Relaxed structures: Lu2O2S

In Lu2O2S, every Lu atom was replaced by Y or Gd. Each began in the structure of Lu2O2S, and the atoms and the lattice relaxed within its symmetry.

Lu2O2S (P-3m1), relaxed in PBE (VASP):
{"group": "P-3m1", "cell": {"a": 3.701, "c": 6.482}, "sites": [["Lu", "2d", "1/3", "2/3", 0.2839], ["O", "2d", "1/3", "2/3", 0.6294], ["S", "1a", 0, 0, 0]]}

Gd2O2S (P-3m1), spin-polarized, relaxed in PBE (VASP):
{"group": "P-3m1", "cell": {"a": 3.869, "c": 6.691}, "sites": [["Gd", "2d", "1/3", "2/3", 0.281], ["O", "2d", "1/3", "2/3", 0.6294], ["S", "1a", 0, 0, 0]]}

Gd2O2S (P-3m1), held on the lattice of Lu2O2S, spin-polarized, relaxed in PBE (VASP):
{"group": "P-3m1", "cell": {"a": 3.701, "c": 6.482}, "sites": [["Gd", "2d", "1/3", "2/3", 0.2759], ["O", "2d", "1/3", "2/3", 0.6302], ["S", "1a", 0, 0, 0]]}
